Computed properties of AgInSb (Ima2)

AgInSb was built from AgInSn (Ima2) by replacing Sn by Sb.

How was it computed?
PBEsol: plane-wave DFT (our DFT code), gave the structure
PET-OMAD-S: machine-learned potential, relaxed for itself

Computing times, on virtual CPUs of a shared AMD EPYC server
Method | k-points | One run
PBEsol (our DFT code) | 9×9×9 | 94 s on 1 CPU
r2SCAN (our DFT code) | 9×9×9 | 2.6 min on 1 CPU
rMGGAC (VASP) | 9×9×9 | not given
HSE06 (our DFT code) | 7×7×7 | 2.9 min on 6 CPUs
PET-OMAD-S | n/a | under 1 s on 1 CPU
One run is the wall time to compute the 6-atom cell from scratch, at fixed geometry with those k-points, plus any analysis of its bands, orbitals and charges, which differs between methods.

The plasma energy is the unscreened one, from the bands' slopes on the Fermi surface, which was sampled on a fine grid of its own, and not on the k-mesh. It is not the plasmon's energy, which is shifted by transitions between bands. Among metals that have been measured, Drude fits to optical data mostly come within 10% of such values for simple and noble metals. They are up to about 40% lower for transition metals and their compounds, and lower still for strongly correlated ones. The mean over directions is a root mean square. The resistivity is only the part that phonons cause in a perfect, ordered crystal, by the Boltzmann equation with harmonic phonons and no thermal expansion. In tests, half of 74 compounds measured 1.1 to 2 times r2SCAN's value, or 1.2 to 2.1 times PBEsol's, in part from their defects. A quarter measured more, carbides often several times as much, and a few about a third less than was computed. The mean over directions is the inverse of the mean conductivity, and is near a polycrystal's value.

What does the calculation predict?
Method | Formation energy (eV/atom) | Volume per atom (Å³) | Resistivity from phonons at 300 K (mean over directions), in μΩ cm | Drude plasma energy (mean over directions), in eV
PBEsol | 0.022 | 22.73 | 33.5 | 6.10
PET-OMAD-S | 0.012 | 22.55 | n/a | n/a

It has no band gap in PBEsol. It has none in HSE06 either.

What is known of its stability?
At 0 K, PBEsol finds no imaginary vibration in a supercell of 48 atoms, though r2SCAN in our DFT code finds an imaginary vibration in a supercell of 48 atoms, which may only come from too few k-points. In PBEsol it is unstable against its elements.

Where are the atoms?
data_AgInSb
_symmetry_space_group_name_H-M 'Ima2'
_symmetry_Int_Tables_number 46
_cell_length_a 5.705
_cell_length_b 6.937
_cell_length_c 6.891
_cell_angle_alpha 90
_cell_angle_beta 90
_cell_angle_gamma 90
loop_
_atom_site_label
_atom_site_fract_x
_atom_site_fract_y
_atom_site_fract_z
Ag1 0 0 0.001
In1 0.25 0.6578 0.1577
Sb1 0.25 0.158 0.3453